Crystal record: RbNa2Au3Bi2 (R-3m)

The starting structure is a calculated one, made by putting other elements into a structure from the Materials Project or the Crystallography Open Database and relaxing it with the learned potential PET-OMat.

Method
We optimised the atoms and lattice with plane-wave PBEsol in VASP, keeping the symmetry. For comparison we relaxed it with the machine-learned potential SevenNet-l3i5+D3(BJ), r2SCAN (VASP) and the hybrid HSE06 (VASP).

Computing times, on virtual CPUs of a shared Intel Xeon server
Method | k-points | One run
PBEsol (VASP) | 6×6×6 | 2.1 min on 1 CPU
r2SCAN (VASP) | 6×6×6 | 3 min on 4 CPUs
HSE06 (VASP) | 3×3×3 | 3.5 min on 16 CPUs
HSE12 (VASP) | 3×3×3 | 3.4 min on 16 CPUs
SevenNet-l3i5+D3(BJ) | n/a | under 1 s on 1 CPU
One run is the wall time to compute the 8-atom cell from scratch, at fixed geometry with those k-points, plus any analysis of its bands, orbitals and charges, which differs between methods. Semilocal runs correct the energies, forces and stresses of HSE06 (VASP) and HSE12 (VASP) for a coarse k-mesh, and a single run's time leaves them out.

Spin-orbit coupling is left out of the properties listed below, though the crystal holds Bi.

Structure
The crystal is trigonal (R-3m). Its primitive cell in fractional coordinates:
a, b, c = 5.82, 5.82, 8.103 Å; α, β, γ = 90°, 111.05°, 120°
Na 0.8572 0.4286 0.2858
Na 0.1428 0.5714 0.7142
Rb 0 0 0
Au 0.5 0.5 0.5
Au 0 0 0.5
Au 0.5 0 0.5
Bi 0.5352 0.2676 0.8028
Bi 0.4648 0.7324 0.1972

Properties
Property | Method and value
Band gap (eV) | PBEsol gives 0.00, r2SCAN gives 0.30
Formation energy (eV/atom) | PBEsol gives −0.302, SevenNet-l3i5+D3(BJ) gives −0.331, r2SCAN gives −0.399, HSE06 gives −0.375
Volume per atom (Å³) | PBEsol gives 27.04, SevenNet-l3i5+D3(BJ) gives 26.85, r2SCAN gives 28.27, HSE06 gives 28.77
Bulk modulus (GPa) | PBEsol gives 26, SevenNet-l3i5+D3(BJ) gives 30
Harmonic-mean electron mass (m_e) | r2SCAN gives 0.093
Harmonic-mean hole mass (m_e) | r2SCAN gives 0.09
Shear modulus (GPa) | PBEsol gives 14, SevenNet-l3i5+D3(BJ) gives 12
Debye temperature from elasticity (K) | PBEsol gives 142, SevenNet-l3i5+D3(BJ) gives 129

It has no band gap in PBEsol.

Stability
At 0 K, PBEsol finds no imaginary vibration at the zone centre.